Ti4GeC2Se (P-6m2)

This crystal was derived from Ti4SnC2Se (P-6m2) by replacing Sn by Ge.

r2SCAN: meta-GGA DFT (VASP), gave the structure
PBEsol: plane-wave DFT (GPAW), relaxed for itself
RPA@r2SCAN: random-phase approximation (VASP), at the r2SCAN geometry
PET-MAD-S 1.6: machine-learned potential, relaxed for itself

Computing times, on virtual CPUs of a shared Intel Xeon server
Method | k-points | One run
r2SCAN (VASP) | 13×13×3 | not given
r2SCAN (GPAW) | 13×13×3 | 2.3 min on 8 CPUs
PBEsol (GPAW) | 13×13×3 | 2.1 min on 2 CPUs
v2-sregTM (VASP) | 13×13×3 | not given
RPA@r2SCAN (VASP) | n/a | not given
PET-MAD-S 1.6 | n/a | under 1 s on 1 CPU
One run is the wall time to compute the 8-atom cell from scratch, at fixed geometry with those k-points, plus any analysis of its bands, orbitals and charges, which differs between methods. The RPA's time for a cell covers about twenty starts of its program, on the primitive cell and several k-meshes, which count as one run.

The formation energy's elemental references include diamond-cubic C. The RPA's numerical error is about 5 meV per atom in a crystal with a clear gap and 15 in one without, or at times three times that, so it doesn't resolve smaller differences. The density of states is a broadened average over interpolated bands, and can be 20% or more from the value at the Fermi level itself.

The crystal is hexagonal (P-6m2). Its primitive cell in extended XYZ format, in Å:
8
Lattice="3.1818 0 0 -1.5909 2.7555 0 0 0 12.2498" pbc="T T T"
C 1.591 0.919 3.158
C 1.591 0.919 9.092
Ti 0 0 4.286
Ti 0 0 7.963
Ti 0 1.837 2.041
Ti 0 1.837 10.208
Se 0 1.837 6.125
Ge 0 0 0

Property | r2SCAN | PBEsol | RPA@r2SCAN | PET-MAD-S 1.6
Formation energy (eV/atom) | −1.063 | −1.017 | −0.981 | −1.060
Volume per atom (Å³) | 13.42 | 13.06 | n/a | 13.40
Bulk modulus (GPa) | n/a | n/a | n/a | 136
Density of states at E_F (states/eV per atom) | 0.40 | 0.40 | n/a | n/a

It has no band gap in r2SCAN, and the states at the Fermi level are mainly Ti d.

At 0 K, PET-MAD-S 1.6 finds no imaginary vibration in a supercell of 32 atoms.